Relaxed structures: Li2PtH6

A uniaxial stress strained Li2PtH6 along [110]. Positive strain is tensile. The atoms and the rest of the lattice relaxed, so that the only stress is the imposed one.

Li2PtH6 (Fm-3m), relaxed in HSE06 (VASP):
{"group": "Fm-3m", "cell": {"a": 6.662}, "sites": [["H", "24e", 0, 0, 0.2446], ["Li", "8c", 0.25, 0.25, 0.25], ["Pt", "4a", 0, 0, 0]]}

Li2PtH6 (Fm-3m), relaxed in PBEsol (VASP):
{"group": "Fm-3m", "cell": {"a": 6.592}, "sites": [["H", "24e", 0, 0, 0.2488], ["Li", "8c", 0.25, 0.25, 0.25], ["Pt", "4a", 0, 0, 0]]}

Li2PtH6 (Fm-3m), relaxed in r2SCAN (VASP):
{"group": "Fm-3m", "cell": {"a": 6.66}, "sites": [["H", "24e", 0, 0, 0.2449], ["Li", "8c", 0.25, 0.25, 0.25], ["Pt", "4a", 0, 0, 0]]}

Li2PtH6 (Fm-3m), relaxed in LDA (GPAW):
{"group": "Fm-3m", "cell": {"a": 6.521}, "sites": [["H", "24e", 0, 0, 0.2502], ["Li", "8c", 0.25, 0.25, 0.25], ["Pt", "4a", 0, 0, 0]]}

Li2PtH6 (Fm-3m), relaxed in vdW-DF-C09 (SIESTA):
{"group": "Fm-3m", "cell": {"a": 6.627}, "sites": [["H", "24e", 0, 0, 0.2487], ["Li", "8c", 0.25, 0.25, 0.25], ["Pt", "4a", 0, 0, 0]]}

Li2PtH6 (Fm-3m), -2% uniaxial strain along [110], relaxed in HSE06 (VASP):
{"group": "Immm", "cell": {"a": 4.617, "b": 4.723, "c": 6.695}, "sites": [["H", "4i", 0, 0, 0.2433], ["H", "8n", 0.2486, 0.2446, 0], ["Li", "4j", 0, 0.5, 0.2499], ["Pt", "2a", 0, 0, 0]]}

Li2PtH6 (Fm-3m), -2% uniaxial strain along [110], relaxed in PBEsol (VASP):
{"group": "Immm", "cell": {"a": 4.568, "b": 4.67, "c": 6.624}, "sites": [["H", "4i", 0, 0, 0.2476], ["H", "8n", 0.2469, 0.251, 0.5], ["Li", "4j", 0, 0.5, 0.2487], ["Pt", "2a", 0, 0, 0]]}

Li2PtH6 (Fm-3m), -2% uniaxial strain along [110], relaxed in r2SCAN (VASP):
{"group": "Immm", "cell": {"a": 4.615, "b": 4.719, "c": 6.692}, "sites": [["H", "4i", 0, 0, 0.2437], ["H", "8n", 0.2489, 0.2452, 0], ["Li", "4j", 0, 0.5, 0.2505], ["Pt", "2a", 0, 0, 0]]}

Li2PtH6 (Fm-3m), -2% uniaxial strain along [110], relaxed in LDA (GPAW):
{"group": "Immm", "cell": {"a": 4.519, "b": 4.618, "c": 6.562}, "sites": [["H", "4i", 0, 0, 0.2486], ["H", "8n", 0.2454, 0.2496, 0.5], ["Li", "4j", 0, 0.5, 0.2484], ["Pt", "2a", 0, 0, 0]]}

Li2PtH6 (Fm-3m), -2% uniaxial strain along [110], relaxed in vdW-DF-C09 (SIESTA):
{"group": "Immm", "cell": {"a": 4.592, "b": 4.693, "c": 6.668}, "sites": [["H", "4i", 0, 0, 0.2471], ["H", "8n", 0.2471, 0.2511, 0.5], ["Li", "4j", 0, 0.5, 0.2483], ["Pt", "2a", 0, 0, 0]]}

Li2PtH6 (Fm-3m), -1% uniaxial strain along [110], relaxed in HSE06 (VASP):
{"group": "Immm", "cell": {"a": 4.664, "b": 4.717, "c": 6.677}, "sites": [["H", "4i", 0, 0, 0.244], ["H", "8n", 0.2466, 0.2446, 0], ["Li", "4j", 0, 0.5, 0.2499], ["Pt", "2a", 0, 0, 0]]}

Li2PtH6 (Fm-3m), -1% uniaxial strain along [110], relaxed in PBEsol (VASP):
{"group": "Immm", "cell": {"a": 4.615, "b": 4.666, "c": 6.608}, "sites": [["H", "4i", 0, 0, 0.2482], ["H", "8n", 0.2491, 0.2511, 0.5], ["Li", "4j", 0, 0.5, 0.2494], ["Pt", "2a", 0, 0, 0]]}

Li2PtH6 (Fm-3m), -1% uniaxial strain along [110], relaxed in r2SCAN (VASP):
{"group": "Immm", "cell": {"a": 4.662, "b": 4.712, "c": 6.671}, "sites": [["H", "4i", 0, 0, 0.2445], ["H", "8n", 0.2469, 0.2451, 0], ["Li", "4j", 0, 0.5, 0.25], ["Pt", "2a", 0, 0, 0]]}

Li2PtH6 (Fm-3m), -1% uniaxial strain along [110], relaxed in LDA (GPAW):
{"group": "Immm", "cell": {"a": 4.565, "b": 4.617, "c": 6.539}, "sites": [["H", "4i", 0, 0, 0.2495], ["H", "8n", 0.2477, 0.2498, 0.5], ["Li", "4j", 0, 0.5, 0.2494], ["Pt", "2a", 0, 0, 0]]}

Li2PtH6 (Fm-3m), -1% uniaxial strain along [110], relaxed in vdW-DF-C09 (SIESTA):
{"group": "Immm", "cell": {"a": 4.639, "b": 4.688, "c": 6.639}, "sites": [["H", "4i", 0, 0, 0.2482], ["H", "8n", 0.2493, 0.2511, 0.5], ["Li", "4j", 0, 0.5, 0.2496], ["Pt", "2a", 0, 0, 0]]}

Li2PtH6 (Fm-3m), +1% uniaxial strain along [110], relaxed in HSE06 (VASP):
{"group": "Immm", "cell": {"a": 4.706, "b": 4.758, "c": 6.645}, "sites": [["H", "4i", 0, 0, 0.2452], ["H", "8n", 0.2445, 0.2425, 0], ["Li", "4j", 0, 0.5, 0.2498], ["Pt", "2a", 0, 0, 0]]}

Li2PtH6 (Fm-3m), +1% uniaxial strain along [110], relaxed in PBEsol (VASP):
{"group": "Immm", "cell": {"a": 4.658, "b": 4.708, "c": 6.573}, "sites": [["H", "4i", 0, 0, 0.2496], ["H", "8n", 0.2487, 0.2468, 0], ["Li", "4j", 0, 0.5, 0.2496], ["Pt", "2a", 0, 0, 0]]}

Li2PtH6 (Fm-3m), +1% uniaxial strain along [110], relaxed in r2SCAN (VASP):
{"group": "Immm", "cell": {"a": 4.705, "b": 4.756, "c": 6.635}, "sites": [["H", "4i", 0, 0, 0.2459], ["H", "8n", 0.2448, 0.243, 0], ["Li", "4j", 0, 0.5, 0.2498], ["Pt", "2a", 0, 0, 0]]}

Li2PtH6 (Fm-3m), +1% uniaxial strain along [110], relaxed in LDA (GPAW):
{"group": "Immm", "cell": {"a": 4.608, "b": 4.657, "c": 6.5}, "sites": [["H", "4i", 0, 0, 0.2511], ["H", "8n", 0.2499, 0.2519, 0.5], ["Li", "4j", 0, 0.5, 0.2497], ["Pt", "2a", 0, 0, 0]]}

Li2PtH6 (Fm-3m), +1% uniaxial strain along [110], relaxed in vdW-DF-C09 (SIESTA):
{"group": "Immm", "cell": {"a": 4.681, "b": 4.733, "c": 6.613}, "sites": [["H", "4i", 0, 0, 0.2492], ["H", "8n", 0.2485, 0.2467, 0], ["Li", "4j", 0, 0.5, 0.2501], ["Pt", "2a", 0, 0, 0]]}

Li2PtH6 (Fm-3m), +2% uniaxial strain along [110], relaxed in HSE06 (VASP):
{"group": "Immm", "cell": {"a": 4.699, "b": 4.805, "c": 6.629}, "sites": [["H", "4i", 0, 0, 0.2458], ["H", "8n", 0.2446, 0.2405, 0], ["Li", "4j", 0, 0.5, 0.2501], ["Pt", "2a", 0, 0, 0]]}

Li2PtH6 (Fm-3m), +2% uniaxial strain along [110], relaxed in PBEsol (VASP):
{"group": "Immm", "cell": {"a": 4.653, "b": 4.754, "c": 6.554}, "sites": [["H", "4i", 0, 0, 0.2503], ["H", "8n", 0.2487, 0.2446, 0], ["Li", "4j", 0, 0.5, 0.2493], ["Pt", "2a", 0, 0, 0]]}

Li2PtH6 (Fm-3m), +2% uniaxial strain along [110], relaxed in r2SCAN (VASP):
{"group": "Immm", "cell": {"a": 4.698, "b": 4.803, "c": 6.622}, "sites": [["H", "4i", 0, 0, 0.2464], ["H", "8n", 0.2449, 0.2409, 0], ["Li", "4j", 0, 0.5, 0.2493], ["Pt", "2a", 0, 0, 0]]}

Li2PtH6 (Fm-3m), +2% uniaxial strain along [110], relaxed in LDA (GPAW):
{"group": "Immm", "cell": {"a": 4.604, "b": 4.703, "c": 6.48}, "sites": [["H", "4i", 0, 0, 0.2519], ["H", "8n", 0.2498, 0.2541, 0.5], ["Li", "4j", 0, 0.5, 0.249], ["Pt", "2a", 0, 0, 0]]}

Li2PtH6 (Fm-3m), +2% uniaxial strain along [110], relaxed in vdW-DF-C09 (SIESTA):
{"group": "Immm", "cell": {"a": 4.678, "b": 4.78, "c": 6.594}, "sites": [["H", "4i", 0, 0, 0.25], ["H", "8n", 0.2484, 0.2447, 0], ["Li", "4j", 0, 0.5, 0.2494], ["Pt", "2a", 0, 0, 0]]}

Li2PtH6 (Fm-3m), +2% uniaxial strain along [110], other dimensions held, relaxed in HSE06 (VASP):
{"group": "Immm", "cell": {"a": 4.711, "b": 4.805, "c": 6.662}, "sites": [["H", "4i", 0, 0, 0.2446], ["H", "8n", 0.2441, 0.2405, 0], ["Li", "4j", 0, 0.5, 0.2502], ["Pt", "2a", 0, 0, 0]]}

Li2PtH6 (Fm-3m), +2% uniaxial strain along [110], other dimensions held, relaxed in PBEsol (VASP):
{"group": "Immm", "cell": {"a": 4.661, "b": 4.754, "c": 6.592}, "sites": [["H", "4i", 0, 0, 0.2489], ["H", "8n", 0.2484, 0.2446, 0], ["Li", "4j", 0, 0.5, 0.2495], ["Pt", "2a", 0, 0, 0]]}

Li2PtH6 (Fm-3m), +2% uniaxial strain along [110], other dimensions held, relaxed in r2SCAN (VASP):
{"group": "Immm", "cell": {"a": 4.709, "b": 4.803, "c": 6.66}, "sites": [["H", "4i", 0, 0, 0.2451], ["H", "8n", 0.2444, 0.241, 0], ["Li", "4j", 0, 0.5, 0.2505], ["Pt", "2a", 0, 0, 0]]}

Li2PtH6 (Fm-3m), +2% uniaxial strain along [110], other dimensions held, relaxed in LDA (GPAW):
{"group": "Immm", "cell": {"a": 4.611, "b": 4.703, "c": 6.521}, "sites": [["H", "4i", 0, 0, 0.2503], ["H", "8n", 0.2498, 0.246, 0], ["Li", "4j", 0, 0.5, 0.2491], ["Pt", "2a", 0, 0, 0]]}

Li2PtH6 (Fm-3m), +2% uniaxial strain along [110], other dimensions held, relaxed in vdW-DF-C09 (SIESTA):
{"group": "Immm", "cell": {"a": 4.686, "b": 4.78, "c": 6.627}, "sites": [["H", "4i", 0, 0, 0.2488], ["H", "8n", 0.2481, 0.2446, 0], ["Li", "4j", 0, 0.5, 0.2492], ["Pt", "2a", 0, 0, 0]]}
